Crystal record: HgPbGe4Se4Te2 (Cm)

This crystal was built from PbSn2Se2Te (P3m1; itself made from PbSn2Se3 by substitution) by replacing Sn by Mg, then replacing Mg by Ge, then replacing 50% of the Pb by Hg in an ordered pattern.

Method
The geometry is from PBEsol (VASP, 500 eV cutoff) under symmetry constraints. Values from the machine-learned potential MACE-MPA-0 follow a separate relaxation.

Computing times, on virtual CPUs of a shared Intel Xeon server
Method | k-points | One run
PBEsol (VASP) | 6×6×6 | not given
r2SCAN (GPAW) | 6×6×6 | 12 min on 8 CPUs
OFR2 (VASP) | 6×6×6 | not given
HSE06 (VASP) | 4×4×4 | not given
MACE-MPA-0 | n/a | under 1 s on 1 CPU
One run is the wall time to compute the 12-atom cell from scratch, at fixed geometry with those k-points, plus any analysis of its bands, orbitals and charges, which differs between methods.

A machine-learned potential finds that this structure, once disturbed, distorts and gains at least 12 meV per atom.

Structure
data_HgPbGe4Se4Te2
_symmetry_space_group_name_H-M 'Cm'
_symmetry_Int_Tables_number 8
_cell_length_a 21.233
_cell_length_b 4.094
_cell_length_c 7.045
_cell_angle_alpha 90
_cell_angle_beta 106.91
_cell_angle_gamma 90
loop_
_atom_site_label
_atom_site_fract_x
_atom_site_fract_y
_atom_site_fract_z
Se1 0.5889 0 0.2609
Se2 0.0977 0 0.7597
Se3 0.2469 0 0.5633
Se4 0.7406 0 0.0703
Ge1 0.8267 0 0.4975
Ge2 0.3221 0 0.9942
Ge3 0.1706 0 0.1786
Ge4 0.6747 0 0.6831
Te1 0.4094 0 0.3854
Te2 0.9007 0 0.8934
Hg1 0.011 0 0.3636
Pb1 0.5105 0 0.85

Hg has 3 Se at 2.85 to 2.86 and 3 Te at 3.01 to 3.46 Å.

Properties
Formation energy (eV/atom): PBEsol gives −0.197, MACE-MPA-0 gives −0.209
Volume per atom (Å³): PBEsol gives 24.41, MACE-MPA-0 gives 26.31

It has no band gap in PBEsol.

Stability
At 0 K, MACE-MPA-0 finds a vibration that is very soft or unstable.